Relaxed structures: Zn3N2

In Zn3N2, one Zn atom in 24 was replaced by Li, Ga or In. All runs used one cell of 40 atoms, in which the atoms and the lattice relaxed.

Zn3N2 (Ia-3), relaxed in r2SCAN (our DFT code):
{"group": "Ia-3", "cell": {"a": 9.716}, "sites": [["N", "8b", 0.25, 0.25, 0.25], ["N", "24d", 0, 0.25, 0.4793], ["Zn", "48e", 0.1017, 0.1503, 0.6266]]}

Zn3N2 (Ia-3), relaxed in PBEsol (our DFT code):
{"group": "Ia-3", "cell": {"a": 9.689}, "sites": [["N", "8b", 0.25, 0.25, 0.25], ["N", "24d", 0, 0.25, 0.4802], ["Zn", "48e", 0.1012, 0.1499, 0.6273]]}

Zn3N2 (Ia-3), relaxed in N12 (VASP):
{"group": "Ia-3", "cell": {"a": 9.698}, "sites": [["N", "8b", 0.25, 0.25, 0.25], ["N", "24d", 0, 0.25, 0.4792], ["Zn", "48e", 0.1035, 0.1496, 0.6257]]}

Zn3N2 (Ia-3), relaxed in r2SCAN+D3(BJ) (our DFT code):
{"group": "Ia-3", "cell": {"a": 9.672}, "sites": [["N", "8b", 0.25, 0.25, 0.25], ["N", "24d", 0, 0.25, 0.4788], ["Zn", "48e", 0.1018, 0.1506, 0.6263]]}

Zn3N2 (Ia-3), relaxed in HSE06 (our DFT code):
{"group": "Ia-3", "cell": {"a": 9.744}, "sites": [["N", "8b", 0.25, 0.25, 0.25], ["N", "24d", 0, 0.25, 0.4787], ["Zn", "48e", 0.103, 0.1502, 0.6254]]}

Li substituting for Zn in Zn3N2 (Ia-3), 1 in 24, relaxed in r2SCAN (our DFT code):
40
Lattice="-4.8431 4.8629 4.8467 4.8665 -4.8391 4.8463 4.8295 4.8255 -4.823" pbc="T T T"
N 7.258 2.408 -2.403
N 4.626 4.831 -2.392
Zn 5.818 1.461 -1.21
Zn 3.725 3.385 -1.183
Zn 1.482 1.294 -0.975
Zn 3.36 6.04 -0.957
N 7.257 0.174 0.023
N 2.428 4.614 0.047
N 4.827 2.426 0.195
N 0 7.276 0.213
Zn 3.423 1.19 1.033
Zn 1.463 6.07 0.992
Zn 1.026 3.426 1.148
Zn -0.965 1.474 1.242
Zn 1.229 -0.984 1.47
Zn 6.097 0.923 1.521
Zn 3.63 3.872 1.492
Zn -1.23 5.824 1.48
N 4.603 0.023 2.41
N 2.414 2.427 2.438
N 7.271 2.408 2.446
N 0.212 4.836 2.431
N -2.398 7.227 2.407
Li 6.042 -1.033 3.396
Zn 1.234 0.982 3.403
Zn -1.222 3.858 3.404
Zn 3.63 5.86 3.441
Zn 3.879 1.481 3.633
Zn 5.851 3.436 3.648
Zn 3.498 -1.169 3.838
Zn 1.455 3.632 3.835
N 4.854 -2.426 4.65
N -0.003 2.423 4.651
N -2.44 4.673 4.833
N 2.439 0.191 4.85
Zn 1.468 -1.247 5.804
Zn 3.388 3.623 5.868
Zn 1.009 1.477 6.089
Zn -0.96 3.397 6.088
N 0.211 0.029 7.278

Li substituting for Zn in Zn3N2 (Ia-3), 1 in 24, relaxed in PBEsol (our DFT code):
40
Lattice="-4.829 4.8487 4.8311 4.8551 -4.8247 4.8332 4.8138 4.8095 -4.8071" pbc="T T T"
N 4.619 4.815 -2.382
Zn 5.796 1.451 -1.214
Zn 3.716 3.379 -1.183
Zn 1.477 1.298 -0.966
Zn 3.351 6.026 -0.948
N 7.236 0.163 0.025
N 2.42 4.601 0.047
N 4.813 2.417 0.186
N 0 7.253 0.206
Zn 3.419 1.19 1.028
Zn 1.454 6.057 0.983
Zn -0.955 1.469 1.246
Zn 1.02 3.419 1.152
Zn 1.234 -0.977 1.464
Zn 6.089 0.915 1.514
Zn 3.614 3.864 1.489
Zn -1.235 5.8 1.473
N 4.596 0.025 2.402
N 2.406 2.419 2.431
N 7.251 2.399 2.44
N 0.204 4.819 2.424
N -2.391 7.203 2.4
N 2.407 7.248 2.437
Li 6.031 -1.026 3.387
Zn 1.238 0.973 3.398
Zn -1.225 3.85 3.398
Zn 3.612 5.838 3.438
Zn 3.872 1.476 3.618
Zn 5.832 3.429 3.632
Zn 3.492 -1.171 3.83
Zn 1.447 3.614 3.828
N 4.843 -2.417 4.643
N -0.003 2.414 4.644
N 2.433 0.182 4.838
N -2.434 4.667 4.818
Zn 1.462 -1.252 5.783
Zn 3.385 3.605 5.848
Zn 1.003 1.47 6.079
Zn -0.952 3.388 6.076
N 0.204 0.031 7.258

Li substituting for Zn in Zn3N2 (Ia-3), 1 in 24, relaxed in N12 (VASP):
40
Lattice="-4.8351 4.8496 4.8367 4.8561 -4.8297 4.8378 4.8242 4.8188 -4.8168" pbc="T T T"
N 7.249 2.405 -2.4
N 4.621 4.82 -2.391
Zn 5.83 1.449 -1.202
Zn 3.719 3.383 -1.175
Zn 1.467 1.282 -0.989
Zn 3.364 6.023 -0.971
N 7.247 0.177 0.021
N 2.425 4.604 0.04
N 4.826 2.418 0.198
N 0.001 7.257 0.211
Zn 3.416 1.186 1.044
Zn 1.457 6.047 1.003
Zn 1.036 3.418 1.144
Zn -0.984 1.46 1.228
Zn 1.221 -0.999 1.461
Zn 6.07 0.952 1.5
Zn 3.629 3.848 1.479
Zn -1.22 5.832 1.47
N 4.603 0.02 2.406
N 2.408 2.423 2.432
N 7.259 2.405 2.44
N 0.211 4.826 2.424
N -2.396 7.218 2.408
Li 6.033 -1.032 3.386
Zn 1.224 0.995 3.401
Zn -1.214 3.833 3.399
Zn 3.634 5.857 3.435
Zn 3.854 1.463 3.632
Zn 5.856 3.427 3.646
Zn 3.487 -1.169 3.813
Zn 1.445 3.63 3.813
N 4.843 -2.419 4.642
N -0.001 2.416 4.64
N 2.435 0.192 4.839
N -2.434 4.66 4.824
Zn 1.456 -1.228 5.818
Zn 3.391 3.621 5.873
Zn 1.027 1.47 6.069
Zn -0.978 3.399 6.063
N 0.213 0.023 7.261

Li substituting for Zn in Zn3N2 (Ia-3), 1 in 24, relaxed in r2SCAN+D3(BJ) (our DFT code):
40
Lattice="-4.8198 4.8392 4.8252 4.8409 -4.8164 4.8235 4.8085 4.805 -4.8024" pbc="T T T"
N 4.601 4.808 -2.383
Zn 5.793 1.457 -1.203
Zn 3.707 3.368 -1.177
Zn 1.478 1.287 -0.972
Zn 3.34 6.012 -0.955
N 7.222 0.181 0.02
N 2.413 4.589 0.042
N 4.805 2.415 0.198
N 0 7.243 0.217
Zn 3.404 1.184 1.028
Zn 1.459 6.041 0.988
Zn 1.019 3.409 1.141
Zn -0.962 1.469 1.235
Zn 1.222 -0.98 1.466
Zn 6.067 0.922 1.516
Zn 3.613 3.853 1.485
Zn -1.222 5.8 1.475
N 2.417 -2.405 2.409
N 4.583 0.02 2.402
N 2.402 2.415 2.425
N 7.236 2.4 2.433
N 0.215 4.815 2.419
Li 6.011 -1.031 3.378
Zn 1.224 0.979 3.385
Zn -1.214 3.84 3.385
Zn 3.616 5.833 3.42
Zn 3.86 1.475 3.617
Zn 5.823 3.418 3.632
Zn 3.478 -1.164 3.819
Zn 1.451 3.616 3.816
N 4.829 -2.416 4.624
N -0.004 2.41 4.623
N 2.427 0.195 4.827
N -2.427 4.647 4.812
Zn 1.461 -1.237 5.779
Zn 3.369 3.611 5.842
Zn 1.004 1.473 6.059
Zn -0.953 3.379 6.058
N 0.213 0.027 7.242
N 2.451 2.381 7.221

Li substituting for Zn in Zn3N2 (Ia-3), 1 in 24, relaxed in HSE06 (our DFT code):
40
Lattice="-4.8627 4.876 4.8624 4.8829 -4.8525 4.859 4.8512 4.841 -4.8389" pbc="T T T"
N 4.641 4.845 -2.401
Zn 5.857 1.465 -1.201
Zn 3.731 3.393 -1.18
Zn 1.483 1.287 -0.993
Zn 3.381 6.049 -0.97
N 7.285 0.185 0.022
N 2.441 4.627 0.048
N 4.849 2.434 0.204
N 0.001 7.296 0.219
Zn 3.432 1.188 1.043
Zn 1.466 6.077 1.01
Zn 1.038 3.435 1.14
Zn -0.988 1.476 1.235
Zn 1.222 -0.999 1.471
Zn 6.108 0.938 1.525
Zn 3.654 3.873 1.492
Zn -1.222 5.855 1.485
N 2.438 -2.423 2.428
N 4.615 0.023 2.417
N 2.423 2.435 2.443
N 0.219 4.852 2.438
N -2.407 7.249 2.415
N 7.299 2.417 2.451
Li 6.061 -1.041 3.401
Zn 1.226 0.998 3.411
Zn -1.216 3.859 3.413
Zn 3.656 5.884 3.448
Zn 3.879 1.483 3.653
Zn 5.884 3.444 3.667
Zn 3.51 -1.167 3.841
Zn 1.458 3.654 3.835
N 4.869 -2.436 4.658
N -0.002 2.432 4.659
N -2.448 4.68 4.849
N 2.448 0.201 4.862
Zn 1.47 -1.235 5.835
Zn 3.402 3.644 5.893
Zn 1.026 1.481 6.095
Zn -0.979 3.408 6.095
N 0.218 0.026 7.296

Ga substituting for Zn in Zn3N2 (Ia-3), 1 in 24, relaxed in r2SCAN (our DFT code):
40
Lattice="-4.8639 4.8683 4.8658 4.8628 -4.8847 4.8811 4.8614 4.8821 -4.8822" pbc="T T T"
N 4.668 4.896 -2.474
Zn 3.949 3.424 -1.263
Zn 5.847 1.462 -1.227
Zn 1.426 1.136 -1.016
Zn 3.406 6.124 -1.039
N 2.405 4.679 -0.067
N 7.318 0.232 0
N 4.857 2.442 0.213
N -0.018 7.301 0.199
Zn 3.339 1.292 0.935
Zn 1.453 6.097 0.985
Zn -0.999 1.472 1.179
Zn 0.956 3.378 1.34
Zn 3.623 3.877 1.429
Zn -1.225 5.875 1.431
Zn 1.235 -1.006 1.455
Zn 6.076 1.013 1.453
N 2.454 2.436 2.439
N 0.188 4.895 2.438
N 2.434 7.301 2.419
N 7.233 -2.367 2.489
N 4.774 -0.069 2.512
Zn 3.598 5.838 3.337
Zn 1.227 1 3.4
Zn -1.231 3.881 3.405
Ga 6.08 -1.084 3.501
Zn 3.88 1.421 3.623
Zn 5.833 3.343 3.621
Zn 3.318 -1.272 3.894
Zn 1.483 3.633 3.926
N 4.929 -2.372 4.647
N 0.003 2.438 4.665
N 2.423 0.212 4.875
N -2.406 4.656 4.89
Zn 1.467 -1.227 5.888
Zn 3.406 3.646 5.866
Zn 0.986 1.457 6.091
Zn -0.975 3.43 6.105
N 2.441 -2.438 7.299
N 0.208 -0.019 7.31

Ga substituting for Zn in Zn3N2 (Ia-3), 1 in 24, relaxed in PBEsol (our DFT code):
40
Lattice="-4.8493 4.8528 4.8508 4.8474 -4.8692 4.8652 4.8476 4.8675 -4.8672" pbc="T T T"
N 4.664 4.882 -2.469
Zn 3.947 3.415 -1.269
Zn 5.825 1.455 -1.23
Zn 1.415 1.136 -1.008
Zn 3.404 6.114 -1.032
N 2.407 4.679 -0.065
N 7.297 0.225 0.001
N 4.844 2.436 0.206
N -0.017 7.277 0.19
Zn 3.331 1.297 0.929
Zn 1.444 6.082 0.979
Zn -0.994 1.462 1.181
Zn 0.945 3.365 1.35
Zn 1.238 -1.002 1.443
Zn 6.06 1.011 1.441
Zn 3.602 3.872 1.418
Zn -1.23 5.854 1.425
N 2.448 2.431 2.435
N 0.178 4.882 2.43
N 2.427 7.278 2.411
N 7.217 -2.363 2.481
N 4.764 -0.063 2.498
Zn 3.579 5.814 3.327
Zn 1.231 0.992 3.391
Zn -1.235 3.874 3.398
Ga 6.069 -1.073 3.494
Zn 3.871 1.41 3.604
Zn 5.809 3.331 3.598
Zn 3.307 -1.281 3.889
Zn 1.476 3.614 3.921
N 4.914 -2.363 4.642
N 0.004 2.433 4.66
N 2.415 0.205 4.857
N -2.397 4.649 4.876
Zn 3.399 3.625 5.843
Zn 1.457 -1.227 5.865
Zn 0.98 1.45 6.08
Zn -0.968 3.425 6.095
N 2.434 -2.429 7.274
N 0.2 -0.02 7.286

Ga substituting for Zn in Zn3N2 (Ia-3), 1 in 24, relaxed in N12 (VASP):
40
Lattice="-4.8513 4.8572 4.8532 4.8508 -4.8746 4.87 4.8485 4.8719 -4.8706" pbc="T T T"
N 4.658 4.887 -2.469
Zn 3.927 3.416 -1.262
Zn 5.852 1.459 -1.22
Zn 3.404 6.1 -1.051
Zn 1.428 1.129 -1.036
N 2.393 4.663 -0.074
N 7.297 0.232 0.004
N 4.844 2.437 0.211
N -0.017 7.283 0.199
Zn 3.329 1.285 0.942
Zn 1.441 6.069 1
Zn -1.013 1.468 1.177
Zn 0.959 3.367 1.333
Zn 1.225 -1.024 1.446
Zn 6.047 1.031 1.446
Zn 3.615 3.857 1.418
Zn -1.218 5.885 1.432
N 2.453 2.43 2.434
N 0.187 4.884 2.434
N 7.212 -2.359 2.485
N 4.767 -0.076 2.51
Zn 3.601 5.846 3.341
Zn 1.215 1.021 3.397
Zn -1.219 3.85 3.404
Ga 6.06 -1.092 3.497
Zn 3.859 1.409 3.62
Zn 5.83 3.34 3.616
Zn 3.313 -1.264 3.875
Zn 1.475 3.635 3.898
N 4.916 -2.375 4.632
N 0.003 2.432 4.653
N 2.417 0.215 4.865
N -2.401 4.643 4.877
Zn 1.46 -1.219 5.887
Zn 3.404 3.644 5.861
Zn 0.999 1.449 6.069
Zn -0.982 3.426 6.09
N 2.435 -2.435 7.283
N 0.204 -0.02 7.288
N -2.419 2.414 7.279

Ga substituting for Zn in Zn3N2 (Ia-3), 1 in 24, relaxed in r2SCAN+D3(BJ) (our DFT code):
40
Lattice="-4.841 4.8464 4.8439 4.84 -4.8621 4.8585 4.8388 4.8599 -4.8596" pbc="T T T"
N 4.642 4.875 -2.462
Zn 3.93 3.407 -1.255
Zn 5.82 1.458 -1.221
Zn 1.425 1.131 -1.011
Zn 3.388 6.095 -1.033
N 2.393 4.653 -0.066
N 7.284 0.234 0
N 4.835 2.431 0.215
N -0.018 7.268 0.202
Zn 3.327 1.28 0.937
Zn 1.448 6.068 0.98
Zn -0.993 1.469 1.174
Zn 0.953 3.36 1.33
Zn 6.048 1.009 1.447
Zn 3.606 3.86 1.426
Zn -1.221 5.852 1.432
Zn 1.228 -1.001 1.452
N 2.443 2.425 2.429
N 0.192 4.873 2.426
N 2.423 7.269 2.407
N 7.201 -2.358 2.476
N 4.745 -0.067 2.497
Zn 3.585 5.815 3.323
Zn 1.22 0.996 3.382
Zn -1.224 3.863 3.386
Ga 6.05 -1.078 3.48
Zn 3.861 1.418 3.61
Zn 5.807 3.328 3.607
Zn 3.298 -1.264 3.875
Zn 1.478 3.619 3.906
N 4.904 -2.363 4.62
N 0.003 2.426 4.64
N 2.412 0.216 4.854
N -2.395 4.631 4.867
Zn 3.388 3.631 5.839
Zn 1.462 -1.221 5.861
Zn 0.98 1.451 6.062
Zn -0.971 3.411 6.075
N 2.43 -2.427 7.266
N 0.21 -0.02 7.276

Ga substituting for Zn in Zn3N2 (Ia-3), 1 in 24, relaxed in HSE06 (our DFT code):
40
Lattice="-4.8793 4.8834 4.8858 4.8743 -4.8984 4.8957 4.8777 4.8967 -4.9007" pbc="T T T"
N 4.675 4.911 -2.481
Zn 3.941 3.436 -1.254
Zn 5.877 1.468 -1.224
Zn 3.413 6.129 -1.056
Zn 1.44 1.14 -1.032
N 2.403 4.68 -0.07
N 7.336 0.236 -0.005
N 4.87 2.448 0.218
N -0.017 7.326 0.208
Zn 3.354 1.278 0.953
Zn 1.457 6.108 0.998
Zn -1.012 1.479 1.179
Zn 0.977 3.397 1.321
Zn 3.647 3.87 1.437
Zn -1.216 5.903 1.438
Zn 1.229 -1.018 1.463
Zn 6.089 1.023 1.46
N 2.459 2.441 2.446
N 0.198 4.908 2.448
N 2.44 7.323 2.426
N 7.247 -2.369 2.494
N 4.775 -0.07 2.518
Zn 1.218 1.014 3.414
Zn -1.225 3.881 3.418
Zn 3.624 5.875 3.358
Ga 6.085 -1.092 3.503
Zn 3.877 1.43 3.649
Zn 5.864 3.364 3.647
Zn 3.331 -1.258 3.889
Zn 1.483 3.654 3.923
N 4.938 -2.381 4.652
N 0 2.443 4.673
N 2.428 0.218 4.893
N -2.419 4.665 4.907
Zn 1.469 -1.223 5.919
Zn 3.416 3.672 5.9
Zn 0.996 1.459 6.102
Zn -0.991 3.433 6.116
N 2.443 -2.445 7.326
N 0.207 -0.018 7.336

In substituting for Zn in Zn3N2 (Ia-3), 1 in 24, relaxed in r2SCAN (our DFT code):
40
Lattice="-4.9063 4.8899 4.886 4.9093 -4.9043 4.9034 4.8957 4.8937 -4.9004" pbc="T T T"
N 4.719 4.897 -2.475
N 7.352 2.436 -2.438
Zn 4.031 3.43 -1.268
Zn 5.89 1.448 -1.25
Zn 1.429 1.139 -1.008
Zn 3.477 6.182 -1.008
N 7.388 0.203 0.008
N 2.538 4.774 0.033
N 4.912 2.446 0.199
N -0.007 7.312 0.187
Zn 3.394 1.263 0.962
Zn 1.459 6.123 1.013
Zn -1.037 1.441 1.219
Zn 6.115 1.061 1.396
Zn 0.933 3.341 1.366
Zn -1.229 5.865 1.433
Zn 1.247 -1 1.451
Zn 3.649 3.88 1.48
N 4.651 0.066 2.372
N -2.441 2.452 2.439
N 2.443 2.455 2.449
N 0.191 4.889 2.443
N -2.411 7.305 2.441
Zn 1.246 0.994 3.417
Zn -1.256 3.918 3.411
Zn 3.636 5.85 3.374
In 6.143 -0.987 3.452
Zn 5.902 3.344 3.646
Zn 3.865 1.464 3.651
Zn 3.297 -1.308 3.933
Zn 1.482 3.651 3.95
N 4.914 -2.433 4.708
N 0.03 2.461 4.713
N 2.444 0.198 4.891
N -2.446 4.669 4.892
Zn 1.461 -1.214 5.932
Zn 3.457 3.628 5.87
Zn 1.005 1.447 6.124
Zn -1.032 3.422 6.112
N 0.221 -0.024 7.356

In substituting for Zn in Zn3N2 (Ia-3), 1 in 24, relaxed in PBEsol (our DFT code):
40
Lattice="-4.891 4.8745 4.8714 4.8935 -4.8889 4.8882 4.8823 4.8801 -4.8857" pbc="T T T"
N 4.716 4.885 -2.47
N 7.332 2.429 -2.431
Zn 5.868 1.441 -1.253
Zn 4.024 3.424 -1.274
Zn 1.417 1.142 -1
Zn 3.475 6.176 -1.003
N 7.371 0.198 0.008
N 2.539 4.777 0.033
N 4.897 2.442 0.19
N -0.006 7.29 0.179
Zn 3.386 1.27 0.953
Zn 1.449 6.11 1.006
Zn -1.031 1.429 1.22
Zn 1.25 -0.995 1.44
Zn 6.104 1.058 1.385
Zn 0.92 3.328 1.375
Zn -1.232 5.842 1.424
Zn 3.629 3.873 1.471
N 4.645 0.073 2.358
N -2.433 2.446 2.43
N 2.437 2.45 2.443
N 0.183 4.875 2.436
N -2.399 7.28 2.436
In 6.13 -0.976 3.448
Zn 1.249 0.987 3.411
Zn -1.26 3.913 3.404
Zn 3.617 5.826 3.362
Zn 3.858 1.453 3.633
Zn 5.879 3.335 3.626
Zn 3.289 -1.32 3.931
Zn 1.477 3.634 3.945
N 4.9 -2.426 4.702
N 0.034 2.457 4.71
N 2.439 0.189 4.874
N -2.437 4.664 4.878
Zn 3.449 3.608 5.849
Zn 1.449 -1.214 5.909
Zn 0.999 1.442 6.115
Zn -1.024 3.416 6.104
N 0.214 -0.027 7.332

In substituting for Zn in Zn3N2 (Ia-3), 1 in 24, relaxed in N12 (VASP):
40
Lattice="-4.8967 4.8797 4.8769 4.8964 -4.8933 4.8902 4.8855 4.8821 -4.8904" pbc="T T T"
N 4.705 4.887 -2.471
N 7.335 2.433 -2.436
Zn 4.012 3.411 -1.274
Zn 5.903 1.436 -1.233
Zn 1.432 1.134 -1.029
Zn 3.473 6.149 -1.026
N 7.364 0.207 0.002
N 2.52 4.764 0.033
N 4.897 2.443 0.199
N -0.011 7.301 0.19
Zn 3.392 1.251 0.975
Zn 1.444 6.1 1.032
Zn -1.05 1.437 1.212
Zn 1.233 -1.019 1.441
Zn 6.095 1.073 1.397
Zn 0.936 3.337 1.356
Zn -1.219 5.871 1.426
Zn 3.647 3.858 1.458
N 4.638 0.063 2.374
N -2.437 2.445 2.435
N 2.44 2.449 2.44
N 0.19 4.879 2.442
N -2.405 7.289 2.441
In 6.126 -0.992 3.442
Zn 1.231 1.014 3.412
Zn -1.243 3.886 3.415
Zn 3.64 5.859 3.372
Zn 5.903 3.348 3.646
Zn 3.839 1.458 3.651
Zn 3.297 -1.297 3.914
Zn 1.474 3.647 3.919
N 4.901 -2.434 4.691
N 0.026 2.456 4.7
N 2.435 0.202 4.879
N -2.444 4.658 4.883
Zn 1.454 -1.206 5.933
Zn 3.447 3.633 5.87
Zn 1.016 1.439 6.1
Zn -1.045 3.416 6.097
N 0.216 -0.025 7.335

In substituting for Zn in Zn3N2 (Ia-3), 1 in 24, relaxed in r2SCAN+D3(BJ) (our DFT code):
40
Lattice="-4.8845 4.8693 4.8629 4.8907 -4.8824 4.8823 4.8712 4.8691 -4.8761" pbc="T T T"
N 4.688 4.875 -2.461
N 7.316 2.422 -2.425
Zn 4.008 3.408 -1.257
Zn 5.866 1.442 -1.238
Zn 1.427 1.135 -1.005
Zn 3.458 6.146 -1.004
N 7.353 0.205 0.011
N 2.526 4.742 0.038
N 4.89 2.434 0.206
N -0.009 7.278 0.194
Zn 3.374 1.253 0.96
Zn 1.455 6.092 1.012
Zn -1.033 1.44 1.21
Zn 1.237 -0.998 1.449
Zn 6.083 1.055 1.396
Zn 0.935 3.327 1.351
Zn -1.22 5.839 1.43
Zn 3.64 3.858 1.48
N 4.618 0.063 2.365
N -2.432 2.438 2.428
N 2.432 2.442 2.44
N 0.197 4.865 2.434
N -2.398 7.269 2.432
In 6.117 -0.98 3.43
Zn 1.238 0.991 3.399
Zn -1.247 3.896 3.394
Zn 3.624 5.827 3.361
Zn 3.846 1.463 3.64
Zn 5.879 3.328 3.637
Zn 3.287 -1.294 3.91
Zn 1.476 3.638 3.927
N 4.893 -2.422 4.681
N 0.031 2.449 4.687
N 2.435 0.203 4.87
N -2.437 4.643 4.869
Zn 3.439 3.615 5.845
Zn 1.463 -1.208 5.907
Zn 1.005 1.442 6.093
Zn -1.03 3.401 6.081
N 0.227 -0.023 7.324

In substituting for Zn in Zn3N2 (Ia-3), 1 in 24, relaxed in HSE06 (our DFT code):
40
Lattice="-4.9204 4.9076 4.9056 4.9198 -4.9136 4.911 4.9112 4.9045 -4.9116" pbc="T T T"
N 4.722 4.911 -2.475
N 7.37 2.445 -2.446
Zn 4.027 3.434 -1.259
Zn 5.925 1.448 -1.238
Zn 1.443 1.135 -1.025
Zn 3.478 6.174 -1.017
N 7.399 0.213 0
N 2.524 4.768 0.038
N 4.926 2.454 0.208
N -0.007 7.34 0.201
Zn 3.406 1.253 0.979
Zn 1.462 6.136 1.034
Zn -1.048 1.453 1.216
Zn 0.96 3.37 1.348
Zn 6.124 1.071 1.412
Zn -1.222 5.895 1.444
Zn 1.237 -1.012 1.456
Zn 3.675 3.881 1.483
N 4.656 0.058 2.394
N -2.45 2.459 2.449
N 2.45 2.461 2.458
N 0.2 4.905 2.456
N -2.421 7.331 2.454
Zn 1.236 1.014 3.424
Zn -1.243 3.912 3.429
Zn 3.663 5.893 3.394
In 6.153 -1.002 3.451
Zn 3.866 1.478 3.673
Zn 5.932 3.365 3.67
Zn 3.314 -1.28 3.919
Zn 1.482 3.673 3.945
N 4.926 -2.435 4.708
N 0.019 2.47 4.713
N 2.445 0.21 4.906
N -2.455 4.678 4.911
Zn 3.462 3.66 5.899
Zn 1.468 -1.207 5.956
Zn 1.015 1.455 6.125
Zn -1.046 3.432 6.122
N 0.222 -0.016 7.376
